VPd3Ni2Si3 (Amm2)

The starting structure is that of PdNiSi (P-62m), with 1/3 of the Ni replaced by V in one ordered arrangement.

How was it computed?
We optimised the atoms and lattice with plane-wave PBEsol in VASP, keeping the symmetry. We then ran SCAN (VASP) on the result. For comparison we relaxed it with the machine-learned potential SevenNet-l3i5.

Computing times, on virtual CPUs of a shared server
Method | k-points | One run
PBEsol (VASP) | 8×6×6 | 4 min on 2 CPUs
SCAN (VASP) | 8×6×6 | 4.8 min on 8 CPUs
SevenNet-l3i5 | n/a | under 1 s on 1 CPU
One run is the wall time to compute the 9-atom cell from scratch, at fixed geometry with those k-points, plus any analysis of its bands, orbitals and charges, which differs between methods.

Bulk VPd3Ni2Si3 was computed with parallel spins. At its relaxed geometry under PBEsol, one antiparallel start ends within 15 meV per magnetic atom, so the true order is left open. The k-mesh alone can make changes of about 3% in the density of states, so its trend here is hardly resolved.

Where are the atoms?
The crystal is orthorhombic (Amm2). Its primitive cell in extended XYZ format, in Å:
9
Lattice="3.5977 0 0 0 5.1895 3.1192 0 -5.1895 3.1192" pbc="T T T"
Si 0 1.819 3.041
Si 0 -1.819 3.041
Si 1.799 0 0.154
V 0 0 4.711
Ni 0 1.289 0.818
Ni 0 -1.289 0.818
Pd 1.799 -2.069 4.877
Pd 1.799 2.069 4.877
Pd 1.799 0 2.616

What is known of its stability?
At 0 K, SevenNet-l3i5 finds it unstable, with imaginary vibration in a supercell of 18 atoms (down to 41i cm⁻¹).

What does the calculation predict?
Formation energy (eV/atom): PBEsol gives −0.514, SevenNet-l3i5 gives −0.545
Spin moment per atom (μB): PBEsol gives 0.13, SCAN gives 0.25
Volume per atom (Å³): PBEsol gives 12.94, SevenNet-l3i5 gives 13.28
Bulk modulus (GPa): SevenNet-l3i5 gives 183

It has no band gap in PBEsol, and the states at the Fermi level are mainly V d and Pd d. PBE in the program GPAW has no result, as it didn't converge within the allowed steps.